Relaxed structures: Pd2AuSn2

In Pd2AuSn2, every Pd atom was replaced by Cu, Ag or In. Each began in the structure of Pd2AuSn2, and the atoms and the lattice relaxed within its symmetry.

Pd2AuSn2 (P3m1), relaxed in r2SCAN (our DFT code):
{"group": "P3m1", "cell": {"a": 4.469, "c": 5.647}, "sites": [["Au", "1a", 0, 0, 0.5122], ["Pd", "1a", 0, 0, 0.9994], ["Pd", "1b", "1/3", "2/3", 0.2648], ["Sn", "1b", "1/3", "2/3", 0.7545], ["Sn", "1c", "2/3", "1/3", 0.1802]]}

Pd2AuSn2 (P3m1), relaxed in SOGGA (VASP):
{"group": "P3m1", "cell": {"a": 4.43, "c": 5.554}, "sites": [["Au", "1a", 0, 0, 0.509], ["Pd", "1a", 0, 0, 0.9992], ["Pd", "1b", "1/3", "2/3", 0.2638], ["Sn", "1b", "1/3", "2/3", 0.7554], ["Sn", "1c", "2/3", "1/3", 0.1837]]}

Pd2AuSn2 (P3m1), relaxed in r2SCAN-L (VASP):
{"group": "P3m1", "cell": {"a": 4.507, "c": 5.702}, "sites": [["Au", "1a", 0, 0, 0.5126], ["Pd", "1a", 0, 0, 0.9996], ["Pd", "1b", "1/3", "2/3", 0.2677], ["Sn", "1b", "1/3", "2/3", 0.7562], ["Sn", "1c", "2/3", "1/3", 0.175]]}

Pd2AuSn2 (P3m1), relaxed in r2SCAN+SOC (our DFT code):
{"group": "P3m1", "cell": {"a": 4.464, "c": 5.639}, "sites": [["Au", "1a", 0, 0, 0.5117], ["Pd", "1a", 0, 0, 0.9989], ["Pd", "1b", "1/3", "2/3", 0.2641], ["Sn", "1b", "1/3", "2/3", 0.7535], ["Sn", "1c", "2/3", "1/3", 0.1828]]}

Pd2AuSn2 (P3m1), relaxed in HSE06 (our DFT code):
{"group": "P3m1", "cell": {"a": 4.453, "c": 5.644}, "sites": [["Au", "1a", 0, 0, 0.5114], ["Pd", "1a", 0, 0, 0.9994], ["Pd", "1b", "1/3", "2/3", 0.2627], ["Sn", "1b", "1/3", "2/3", 0.755], ["Sn", "1c", "2/3", "1/3", 0.1827]]}

Cu2AuSn2 (P3m1), unstable to distortion according to a learned potential, relaxed in PBEsol (our DFT code):
{"group": "P3m1", "cell": {"a": 4.445, "c": 5.324}, "sites": [["Au", "1a", 0, 0, 0.5063], ["Cu", "1a", 0, 0, 0.0021], ["Cu", "1b", "1/3", "2/3", 0.2468], ["Sn", "1b", "1/3", "2/3", 0.749], ["Sn", "1c", "2/3", "1/3", 0.2069]]}

Cu2AuSn2 (P3m1), unstable to distortion according to a learned potential, relaxed in SOGGA (VASP):
{"group": "P3m1", "cell": {"a": 4.421, "c": 5.297}, "sites": [["Au", "1a", 0, 0, 0.5045], ["Cu", "1a", 0, 0, 0.0009], ["Cu", "1b", "1/3", "2/3", 0.2494], ["Sn", "1b", "1/3", "2/3", 0.7504], ["Sn", "1c", "2/3", "1/3", 0.2059]]}

Cu2AuSn2 (P3m1), unstable to distortion according to a learned potential, relaxed in r2SCAN+SOC (our DFT code):
{"group": "P3m1", "cell": {"a": 4.464, "c": 5.361}, "sites": [["Au", "1a", 0, 0, 0.5099], ["Cu", "1a", 0, 0, 0.0044], ["Cu", "1b", "1/3", "2/3", 0.2393], ["Sn", "1b", "1/3", "2/3", 0.7451], ["Sn", "1c", "2/3", "1/3", 0.2124]]}

Cu2AuSn2 (P3m1), unstable to distortion according to a learned potential, relaxed in HSE06 (our DFT code):
{"group": "P3m1", "cell": {"a": 4.496, "c": 5.371}, "sites": [["Au", "1a", 0, 0, 0.5083], ["Cu", "1a", 0, 0, 0.0034], ["Cu", "1b", "1/3", "2/3", 0.2378], ["Sn", "1b", "1/3", "2/3", 0.7429], ["Sn", "1c", "2/3", "1/3", 0.2188]]}

Ag2AuSn2 (P3m1), unstable to distortion according to a learned potential, relaxed in PBEsol (our DFT code):
{"group": "P3m1", "cell": {"a": 4.604, "c": 5.836}, "sites": [["Ag", "1a", 0, 0, 0.0017], ["Ag", "1b", "1/3", "2/3", 0.1775], ["Au", "1a", 0, 0, 0.5181], ["Sn", "1b", "1/3", "2/3", 0.7077], ["Sn", "1c", "2/3", "1/3", 0.306]]}

Ag2AuSn2 (P3m1), unstable to distortion according to a learned potential, relaxed in SOGGA (VASP):
{"group": "P3m1", "cell": {"a": 4.585, "c": 5.773}, "sites": [["Ag", "1a", 0, 0, 0.9997], ["Ag", "1b", "1/3", "2/3", 0.1833], ["Au", "1a", 0, 0, 0.514], ["Sn", "1b", "1/3", "2/3", 0.7102], ["Sn", "1c", "2/3", "1/3", 0.304]]}

Ag2AuSn2 (P3m1), unstable to distortion according to a learned potential, relaxed in r2SCAN+SOC (our DFT code):
{"group": "P3m1", "cell": {"a": 4.592, "c": 6.035}, "sites": [["Ag", "1a", 0, 0, 0.0004], ["Ag", "1b", "1/3", "2/3", 0.1623], ["Au", "1a", 0, 0, 0.525], ["Sn", "1b", "1/3", "2/3", 0.7027], ["Sn", "1c", "2/3", "1/3", 0.3207]]}

Ag2AuSn2 (P3m1), unstable to distortion according to a learned potential, relaxed in HSE06 (our DFT code):
{"group": "P3m1", "cell": {"a": 4.651, "c": 5.936}, "sites": [["Ag", "1a", 0, 0, 0.9974], ["Ag", "1b", "1/3", "2/3", 0.1748], ["Au", "1a", 0, 0, 0.5156], ["Sn", "1b", "1/3", "2/3", 0.7042], ["Sn", "1c", "2/3", "1/3", 0.3191]]}

In2AuSn2 (P3m1), relaxed in PBEsol (our DFT code):
{"group": "P3m1", "cell": {"a": 4.403, "c": 7.618}, "sites": [["Au", "1a", 0, 0, 0.3549], ["In", "1a", 0, 0, 0.7339], ["In", "1b", "1/3", "2/3", 0.5019], ["Sn", "1b", "1/3", "2/3", 0.9338], ["Sn", "1c", "2/3", "1/3", 0.1866]]}

In2AuSn2 (P3m1), relaxed in SOGGA (VASP):
{"group": "P3m1", "cell": {"a": 4.379, "c": 7.567}, "sites": [["Au", "1a", 0, 0, 0.3536], ["In", "1a", 0, 0, 0.7332], ["In", "1b", "1/3", "2/3", 0.502], ["Sn", "1b", "1/3", "2/3", 0.9355], ["Sn", "1c", "2/3", "1/3", 0.1868]]}

In2AuSn2 (P3m1), relaxed in r2SCAN+SOC (our DFT code):
{"group": "P3m1", "cell": {"a": 4.429, "c": 7.684}, "sites": [["Au", "1a", 0, 0, 0.3591], ["In", "1a", 0, 0, 0.7344], ["In", "1b", "1/3", "2/3", 0.5008], ["Sn", "1b", "1/3", "2/3", 0.9271], ["Sn", "1c", "2/3", "1/3", 0.1897]]}

In2AuSn2 (P3m1), relaxed in HSE06 (our DFT code):
{"group": "P3m1", "cell": {"a": 4.491, "c": 7.543}, "sites": [["Au", "1a", 0, 0, 0.3565], ["In", "1a", 0, 0, 0.7387], ["In", "1b", "1/3", "2/3", 0.4968], ["Sn", "1b", "1/3", "2/3", 0.9293], ["Sn", "1c", "2/3", "1/3", 0.1897]]}

Ag2AuSn2 (P3m1), held on the lattice of Pd2AuSn2, relaxed in r2SCAN (our DFT code):
{"group": "P3m1", "cell": {"a": 4.469, "c": 5.647}, "sites": [["Ag", "1a", 0, 0, 0.9977], ["Ag", "1b", "1/3", "2/3", 0.1805], ["Au", "1a", 0, 0, 0.5149], ["Sn", "1b", "1/3", "2/3", 0.7099], ["Sn", "1c", "2/3", "1/3", 0.3081]]}

Ag2AuSn2 (P3m1), held on the lattice of Pd2AuSn2, relaxed in PBEsol (our DFT code):
{"group": "P3m1", "cell": {"a": 4.448, "c": 5.591}, "sites": [["Ag", "1a", 0, 0, 0.996], ["Ag", "1b", "1/3", "2/3", 0.1878], ["Au", "1a", 0, 0, 0.5117], ["Sn", "1b", "1/3", "2/3", 0.7144], ["Sn", "1c", "2/3", "1/3", 0.3012]]}

Ag2AuSn2 (P3m1), held on the lattice of Pd2AuSn2, relaxed in SOGGA (VASP):
{"group": "P3m1", "cell": {"a": 4.43, "c": 5.554}, "sites": [["Ag", "1a", 0, 0, 0.9951], ["Ag", "1b", "1/3", "2/3", 0.1908], ["Au", "1a", 0, 0, 0.5097], ["Sn", "1b", "1/3", "2/3", 0.7156], ["Sn", "1c", "2/3", "1/3", 0.2999]]}

Ag2AuSn2 (P3m1), held on the lattice of Pd2AuSn2, relaxed in r2SCAN+SOC (our DFT code):
{"group": "P3m1", "cell": {"a": 4.464, "c": 5.639}, "sites": [["Ag", "1a", 0, 0, 0.9975], ["Ag", "1b", "1/3", "2/3", 0.1797], ["Au", "1a", 0, 0, 0.5148], ["Sn", "1b", "1/3", "2/3", 0.7093], ["Sn", "1c", "2/3", "1/3", 0.3098]]}

Ag2AuSn2 (P3m1), held on the lattice of Pd2AuSn2, relaxed in HSE06 (our DFT code):
{"group": "P3m1", "cell": {"a": 4.453, "c": 5.644}, "sites": [["Ag", "1a", 0, 0, 0.9932], ["Ag", "1b", "1/3", "2/3", 0.1854], ["Au", "1a", 0, 0, 0.5105], ["Sn", "1b", "1/3", "2/3", 0.7124], ["Sn", "1c", "2/3", "1/3", 0.3096]]}
